Relaxed structures: ZnGa2S4

In ZnGa2S4, one Zn atom in 5 was replaced by Al, Cd or Sb. All runs used one cell of 35 atoms, in which the atoms and the lattice relaxed.

Al substituting for Zn in ZnGa2S4 (I-4), 1 in 5, relaxed in r2SCAN (VASP):
{"group": "I-4", "cell": {"a": 11.958, "c": 10.401}, "sites": [["Al", "2d", 0, 0.5, 0.75], ["Ga", "2b", 0, 0, 0.5], ["Ga", "2c", 0, 0.5, 0.25], ["Ga", "8g", 0.0968, 0.701, 0.0016], ["Ga", "8g", 0.1007, 0.1968, 0.753], ["S", "8g", 0.0484, 0.8521, 0.8806], ["S", "8g", 0.0491, 0.3519, 0.6248], ["S", "8g", 0.0522, 0.848, 0.3809], ["S", "8g", 0.0533, 0.3537, 0.1205], ["S", "8g", 0.2483, 0.2503, 0.8825], ["Zn", "8g", 0.1005, 0.2007, 0.2511]]}

Al substituting for Zn in ZnGa2S4 (I-4), 1 in 5, relaxed in PBEsol (VASP):
{"group": "I-4", "cell": {"a": 11.846, "c": 10.313}, "sites": [["Al", "2d", 0, 0.5, 0.75], ["Ga", "2b", 0, 0, 0.5], ["Ga", "2c", 0, 0.5, 0.25], ["Ga", "8g", 0.0966, 0.7017, 0.0016], ["Ga", "8g", 0.1011, 0.1965, 0.7528], ["S", "8g", 0.0467, 0.3502, 0.6221], ["S", "8g", 0.0477, 0.8556, 0.8822], ["S", "8g", 0.0525, 0.8448, 0.3829], ["S", "8g", 0.0564, 0.3542, 0.1185], ["S", "8g", 0.2466, 0.7473, 0.6154], ["Zn", "8g", 0.1007, 0.2008, 0.2512]]}

Cd substituting for Zn in ZnGa2S4 (I-4), 1 in 5, relaxed in r2SCAN (VASP):
{"group": "I-4", "cell": {"a": 11.972, "c": 10.388}, "sites": [["Cd", "2d", 0, 0.5, 0.75], ["Ga", "2b", 0, 0, 0.5], ["Ga", "2c", 0, 0.5, 0.25], ["Ga", "8g", 0.0996, 0.1967, 0.7478], ["Ga", "8g", 0.1025, 0.7015, 0.0022], ["S", "8g", 0.0472, 0.8503, 0.8799], ["S", "8g", 0.0495, 0.3357, 0.6091], ["S", "8g", 0.0496, 0.3534, 0.1199], ["S", "8g", 0.0497, 0.8486, 0.3788], ["S", "8g", 0.2436, 0.252, 0.8769], ["Zn", "8g", 0.1022, 0.2007, 0.2485]]}

Cd substituting for Zn in ZnGa2S4 (I-4), 1 in 5, relaxed in PBEsol (VASP):
{"group": "I-4", "cell": {"a": 11.846, "c": 10.327}, "sites": [["Cd", "2d", 0, 0.5, 0.75], ["Ga", "2b", 0, 0, 0.5], ["Ga", "2c", 0, 0.5, 0.25], ["Ga", "8g", 0.0993, 0.1968, 0.7478], ["Ga", "8g", 0.1025, 0.7015, 0.0021], ["S", "8g", 0.0463, 0.3355, 0.6073], ["S", "8g", 0.0469, 0.8535, 0.8817], ["S", "8g", 0.0503, 0.8455, 0.3808], ["S", "8g", 0.0526, 0.3538, 0.1181], ["S", "8g", 0.243, 0.2551, 0.8788], ["Zn", "8g", 0.1022, 0.2008, 0.2488]]}

Sb substituting for Zn in ZnGa2S4 (I-4), 1 in 5, spin-polarized, relaxed in r2SCAN (VASP):
{"group": "I-4", "cell": {"a": 12.259, "c": 10.173}, "sites": [["Ga", "2b", 0, 0, 0.5], ["Ga", "2c", 0, 0.5, 0.25], ["Ga", "8g", 0.1022, 0.1847, 0.7513], ["Ga", "8g", 0.1027, 0.6989, 0.9992], ["S", "8g", 0.0407, 0.8489, 0.3772], ["S", "8g", 0.0473, 0.3555, 0.1171], ["S", "8g", 0.0494, 0.8483, 0.8814], ["S", "8g", 0.0553, 0.3208, 0.6123], ["S", "8g", 0.2433, 0.2463, 0.8766], ["Sb", "2d", 0, 0.5, 0.75], ["Zn", "8g", 0.1066, 0.2035, 0.2451]]}

Sb substituting for Zn in ZnGa2S4 (I-4), 1 in 5, spin-polarized, relaxed in PBEsol (VASP):
{"group": "I-4", "cell": {"a": 12.127, "c": 10.11}, "sites": [["Ga", "2b", 0, 0, 0.5], ["Ga", "2c", 0, 0.5, 0.25], ["Ga", "8g", 0.1015, 0.1843, 0.7507], ["Ga", "8g", 0.1024, 0.699, 0.9994], ["S", "8g", 0.0407, 0.8456, 0.3795], ["S", "8g", 0.0495, 0.8516, 0.8832], ["S", "8g", 0.0505, 0.3561, 0.115], ["S", "8g", 0.0519, 0.3204, 0.6094], ["S", "8g", 0.2422, 0.2489, 0.8782], ["Sb", "2d", 0, 0.5, 0.75], ["Zn", "8g", 0.1071, 0.2042, 0.2451]]}
